Relaxed structures: CaRhCu4

One point defect at a time was put into CaRhCu4: Ca vacancy; Cu vacancy; Rh vacancy. The perfect cell has 24 atoms. Its lattice was held, and the atoms relaxed.

CaRhCu4 (F-43m), relaxed in r2SCAN+D3(BJ)-ATM:
{"group": "F-43m", "cell": {"a": 6.937}, "sites": [["Ca", "4a", 0, 0, 0], ["Cu", "16e", 0.1242, 0.1242, 0.3758], ["Rh", "4d", 0.25, 0.25, 0.75]]}

A neutral Ca vacancy in CaRhCu4 (F-43m), 24-atom cell, relaxed in r2SCAN:
{"group": "P-43m", "cell": {"a": 6.965}, "sites": [["Ca", "3c", 0, 0.5, 0.5], ["Cu", "4e", 0.375, 0.375, 0.375], ["Cu", "12i", 0.1202, 0.1202, 0.3671], ["Rh", "4e", 0.2425, 0.2425, 0.7575]]}

A neutral Ca vacancy in CaRhCu4 (F-43m), 24-atom cell, relaxed in PBEsol:
{"group": "P-43m", "cell": {"a": 6.922}, "sites": [["Ca", "3c", 0, 0.5, 0.5], ["Cu", "4e", 0.375, 0.375, 0.375], ["Cu", "12i", 0.1204, 0.1204, 0.3677], ["Rh", "4e", 0.2433, 0.2433, 0.7567]]}

A neutral Ca vacancy in CaRhCu4 (F-43m), 24-atom cell, relaxed in r2SCAN+D3(BJ)-ATM:
{"group": "P-43m", "cell": {"a": 6.937}, "sites": [["Ca", "3c", 0, 0.5, 0.5], ["Cu", "4e", 0.3749, 0.3749, 0.3749], ["Cu", "12i", 0.1202, 0.1202, 0.3671], ["Rh", "4e", 0.2427, 0.2427, 0.7573]]}

A neutral Cu vacancy in CaRhCu4 (F-43m), 24-atom cell, relaxed in r2SCAN:
{"group": "R3m", "cell": {"a": 9.85, "c": 12.064}, "sites": [["Ca", "3a", 0, 0, 0.0073], ["Ca", "9b", 0.1763, 0.3526, 0.3289], ["Cu", "9b", 0.0828, 0.1656, 0.7994], ["Cu", "9b", 0.1621, 0.0811, 0.454], ["Cu", "9b", 0.1687, 0.3374, 0.9586], ["Cu", "18c", 0.081, 0.4131, 0.7918], ["Rh", "3a", 0, 0, 0.256], ["Rh", "9b", 0.1746, 0.3492, 0.5797]]}

A neutral Cu vacancy in CaRhCu4 (F-43m), 24-atom cell, relaxed in PBEsol:
{"group": "R3m", "cell": {"a": 9.79, "c": 11.99}, "sites": [["Ca", "3a", 0, 0, 0.0057], ["Ca", "9b", 0.1751, 0.3502, 0.3296], ["Cu", "9b", 0.0829, 0.1658, 0.7977], ["Cu", "9b", 0.1623, 0.0812, 0.4558], ["Cu", "9b", 0.1685, 0.3371, 0.9585], ["Cu", "18c", 0.0815, 0.4137, 0.7918], ["Rh", "3a", 0, 0, 0.2554], ["Rh", "9b", 0.1739, 0.3479, 0.5798]]}

A neutral Cu vacancy in CaRhCu4 (F-43m), 24-atom cell, relaxed in r2SCAN+D3(BJ)-ATM:
{"group": "R3m", "cell": {"a": 9.81, "c": 12.014}, "sites": [["Ca", "3a", 0, 0, 0.0062], ["Ca", "9b", 0.1758, 0.3517, 0.3292], ["Cu", "9b", 0.0828, 0.1657, 0.7982], ["Cu", "9b", 0.1622, 0.0811, 0.455], ["Cu", "9b", 0.1687, 0.3373, 0.9586], ["Cu", "18c", 0.0813, 0.4135, 0.7918], ["Rh", "3a", 0, 0, 0.2555], ["Rh", "9b", 0.1739, 0.3477, 0.5801]]}

A neutral Rh vacancy in CaRhCu4 (F-43m), 24-atom cell, relaxed in r2SCAN:
{"group": "P-43m", "cell": {"a": 6.965}, "sites": [["Ca", "4e", 0.2577, 0.2577, 0.7423], ["Cu", "4e", 0.1238, 0.1238, 0.1238], ["Cu", "12i", 0.1159, 0.3683, 0.3683], ["Rh", "3d", 0, 0, 0.5]]}

A neutral Rh vacancy in CaRhCu4 (F-43m), 24-atom cell, relaxed in PBEsol:
{"group": "P-43m", "cell": {"a": 6.922}, "sites": [["Ca", "4e", 0.2577, 0.2577, 0.7423], ["Cu", "4e", 0.1239, 0.1239, 0.1239], ["Cu", "12i", 0.1161, 0.3685, 0.3685], ["Rh", "3d", 0, 0, 0.5]]}

A neutral Rh vacancy in CaRhCu4 (F-43m), 24-atom cell, relaxed in r2SCAN+D3(BJ)-ATM:
{"group": "P-43m", "cell": {"a": 6.937}, "sites": [["Ca", "4e", 0.2578, 0.2578, 0.7422], ["Cu", "4e", 0.1239, 0.1239, 0.1239], ["Cu", "12i", 0.1164, 0.3686, 0.3686], ["Rh", "3d", 0, 0, 0.5]]}
